Crystal record: Ba2Ag4InSi3 (P-4m2)

Ba2Ag4InSi3 was modelled from Ba2Ag4InSn3 (P-4m2) by replacing Sn by Si.

The geometry is from r2SCAN (our DFT code, 500 eV cutoff) under symmetry constraints. Values from PBEsol (our DFT code) and the machine-learned potential PET-OMAD-S follow a separate relaxation.

Computing times, on virtual CPUs of a shared AMD EPYC server
Method | k-points | One run
r2SCAN (our DFT code) | 7×7×3 | 72 s on 1 CPU
PBEsol (our DFT code) | 7×7×3 | 37 s on 1 CPU
r2SCAN+rVV10+SOC (our DFT code) | 7×7×3 | 83 s on 2 CPUs
MS-B86bl (VASP) | 7×7×3 | not given
HSE03 (our DFT code) | 7×7×3 | 64 s on 6 CPUs
PET-OMAD-S | n/a | under 1 s on 1 CPU
One run is the wall time to compute the 10-atom cell from scratch, at fixed geometry with those k-points, plus any analysis of its bands, orbitals and charges, which differs between methods.

The density of states is a broadened average over interpolated bands, and can be 20% or more from the value at the Fermi level itself.

data_Ba2Ag4InSi3
_symmetry_space_group_name_H-M 'P-4m2'
_symmetry_Int_Tables_number 115
_cell_length_a 4.573
_cell_length_b 4.573
_cell_length_c 11.022
_cell_angle_alpha 90
_cell_angle_beta 90
_cell_angle_gamma 90
loop_
_atom_site_label
_atom_site_fract_x
_atom_site_fract_y
_atom_site_fract_z
Ag1 0 0 0
Ag2 0.5 0.5 0
Ag3 0.5 0 0.3572
In1 0.5 0.5 0.5
Si1 0 0 0.5
Si2 0.5 0 0.121
Ba1 0 0.5 0.2401

Formation energy (eV/atom): r2SCAN gives −0.211, PBEsol gives −0.251, PET-OMAD-S gives −0.227
Volume per atom (Å³): r2SCAN gives 23.05, PBEsol gives 22.16, PET-OMAD-S gives 22.10
Bulk modulus (GPa): r2SCAN gives 64, PBEsol gives 70, PET-OMAD-S gives 66
Density of states at E_F (states/eV per atom): r2SCAN gives 0.46, PBEsol gives 0.48
Shear modulus (GPa): r2SCAN gives 31, PBEsol gives 33, PET-OMAD-S gives 28
Debye temperature from elasticity (K): r2SCAN gives 255, PBEsol gives 261, PET-OMAD-S gives 241
Highest phonon at Γ (cm⁻¹): PBEsol gives 271, PET-OMAD-S gives 252

It has no band gap in r2SCAN. It has none in HSE03 either.

At 0 K, PBEsol finds no imaginary vibration at the zone centre.